Monoclinic CuAg3Zn2Si2S8 from first principles

CuAg3Zn2Si2S8 was derived from Cu2ZnGeS4 (I-4) by replacing Ge by Si, then replacing 75% of the Cu by Ag in an ordered pattern.

How was it computed?
We optimised the atoms and lattice with plane-wave HSE06 in our DFT code, keeping the symmetry. For comparison we relaxed it with r2SCAN (our DFT code) and the machine-learned potential PET-MAD-S 1.6+D3(BJ).

Computing times, on virtual CPUs of a shared AMD EPYC server
Method | k-points | One run
HSE06 (our DFT code) | 4×4×4 | 3.2 min on 4 CPUs
r2SCAN (our DFT code) | 4×4×4 | 2.2 min on 1 CPU
MVS (VASP) | 4×4×4 | not given
DD-RSH-CAM (VASP) | 3×3×2 | not given
PET-MAD-S 1.6+D3(BJ) | n/a | under 1 s on 1 CPU
One run is the wall time to compute the 16-atom cell from scratch, at fixed geometry with those k-points, plus any analysis of its bands, orbitals and charges, which differs between methods. One run of DD-RSH-CAM (VASP) leaves out the run for its permittivity.

The formation energy's elemental references include the S8 molecule.

What does the calculation predict?
Property | HSE06 | r2SCAN | PET-MAD-S 1.6+D3(BJ)
Band gap (eV) | 2.81 | 1.97 | n/a
Formation energy (eV/atom) | −0.642 | −0.645 | −0.687
Volume per atom (Å³) | 20.33 | 19.99 | 19.62
Bulk modulus (GPa) | n/a | n/a | 69

In HSE06 the gap is nearly direct in this ordered cell.

What is known of its stability?
At 0 K, PBEsol in our DFT code finds no imaginary vibration at the zone centre. Its HSE06 energy of mixing from Cu2ZnSiS4 and Ag2ZnSiS4 in the I-4 structure is +4 meV/atom.

Where are the atoms?
data_CuAg3Zn2Si2S8
_symmetry_space_group_name_H-M 'C2'
_symmetry_Int_Tables_number 5
_cell_length_a 7.979
_cell_length_b 10.213
_cell_length_c 7.984
_cell_angle_alpha 90
_cell_angle_beta 90.1
_cell_angle_gamma 90
loop_
_atom_site_label
_atom_site_fract_x
_atom_site_fract_y
_atom_site_fract_z
S1 0.2356 0.3654 0.033
S2 0.2498 0.378 0.4676
S3 0.4621 0.1245 0.2512
S4 0.027 0.1319 0.2651
Ag1 0 0.9987 0
Cu1 0 0.5013 0.5
Ag2 0.2401 0.7504 0.2542
Zn1 0 0.5021 0
Zn2 0 0.9977 0.5
Si1 0.2455 0.25 0.255